Trigonal Nb2S3Te from first principles

This crystal was built from W2S3Te (P3m1; itself made from WS2 by substitution) by replacing W by Nb.

Structure relaxed by PBE+D3(BJ) in the program VASP.

Computing times, on virtual CPUs of a shared server
Method | k-points | One run
PBE+D3(BJ) (VASP) | 14×14×3 | 2.4 min on 1 CPU
rSCAN (VASP) | 14×14×3 | 6.7 min on 1 CPU
One run is the wall time to compute the 6-atom cell from scratch, at fixed geometry with those k-points, plus any analysis of its bands, orbitals and charges, which differs between methods.

The density of states is a broadened average over interpolated bands, and can be 20% or more from the value at the Fermi level itself. The formation energy's elemental references include the S8 molecule.

The crystal is trigonal (P3m1). Its primitive cell in extended XYZ format, in Å:
6
Lattice="3.3777 0 0 -1.6888 2.9252 0 0 0 12.2408" pbc="T T T"
S 1.689 0.975 1.415
S 0 1.95 10.934
S 1.689 0.975 4.485
Te 0 1.95 7.466
Nb 0 1.95 2.939
Nb 1.689 0.975 9.485

Property | PBE+D3(BJ)
Formation energy (eV/atom) | −0.967
Volume per atom (Å³) | 20.16
Density of states at E_F (states/eV per atom) | 0.96

It has no band gap in PBE+D3(BJ), and the states at the Fermi level are mainly Nb d.